Relaxed structures: CdHgZn2Te4

In CdHgZn2Te4, every Cd atom was replaced by Mg or Pb. Each began in the structure of CdHgZn2Te4, and the atoms and the lattice relaxed within its symmetry.

PbHgZn2Te4 (Cm), held on the lattice of CdHgZn2Te4, relaxed in PBE (VASP):
{"group": "Cm", "cell": {"a": 16.769, "b": 4.516, "c": 7.846, "beta": 117.57}, "sites": [["Hg", "2a", 0.2293, 0.5, 0.0682], ["Pb", "2a", 0.005, 0.5, 0.1808], ["Te", "2a", 0.0427, 0.5, 0.8374], ["Te", "2a", 0.0927, 0, 0.4597], ["Te", "2a", 0.3005, 0, 0.9697], ["Te", "2a", 0.3146, 0.5, 0.4839], ["Zn", "2a", 0.2711, 0, 0.611], ["Zn", "2a", 0.4942, 0.5, 0.6394]]}
